Relaxed structures: NbS2Cl2

Sheets with different numbers of (001) layers were taken from layered NbS2Cl2, stacked as in the bulk. Each sheet stands free in vacuum, and its atoms and in-plane lattice relaxed.

NbS2Cl2 (C2/m), relaxed in PBE+D3(BJ) (GPAW):
{"group": "C2/m", "cell": {"a": 6.198, "b": 11.068, "c": 6.566, "beta": 110.86}, "sites": [["Cl", "8j", 0.2231, 0.2072, 0.7657], ["Nb", "4g", 0, 0.1297, 0], ["S", "4i", 0.1516, 0.5, 0.8581], ["S", "4i", 0.1523, 0, 0.3307]]}

A sheet of NbS2Cl2 (C2/m), 1 layer, relaxed in PBE+D3(BJ) (GPAW):
10
Lattice="6.2156 0 0 -3.1078 5.5236 0 0 0 17.0558" pbc="T T F"
S 6.045 0 6.494
Cl 1.93 2.284 7.079
Cl -1.177 3.239 7.079
S 4.389 0 7.657
Nb 0 1.434 8.528
Nb 3.108 4.09 8.528
S 1.827 0 9.399
Cl 4.285 2.284 9.977
Cl 1.177 3.239 9.977
S 0.171 0 10.562

A sheet of NbS2Cl2 (C2/m), 2 layers, relaxed in PBE+D3(BJ) (GPAW):
20
Lattice="6.2061 0 0 -3.1031 5.5258 0 0 0 23.2199" pbc="T T F"
S 6.037 0 6.469
Cl 1.932 2.283 7.052
Cl -1.171 3.242 7.052
S 4.382 0 7.634
Nb 0.003 1.434 8.502
Nb 3.106 4.092 8.502
S 1.83 0 9.376
Cl 4.28 2.292 9.943
Cl 1.176 3.234 9.943
S 0.172 0 10.534
S 3.682 0 12.686
Cl -0.425 2.292 13.277
Cl 2.678 3.234 13.277
S 2.024 0 13.844
Nb 3.852 1.434 14.718
Nb 0.748 4.092 14.718
S 5.679 0 15.586
Cl 1.923 2.283 16.168
Cl -1.18 3.242 16.168
S 4.024 0 16.751
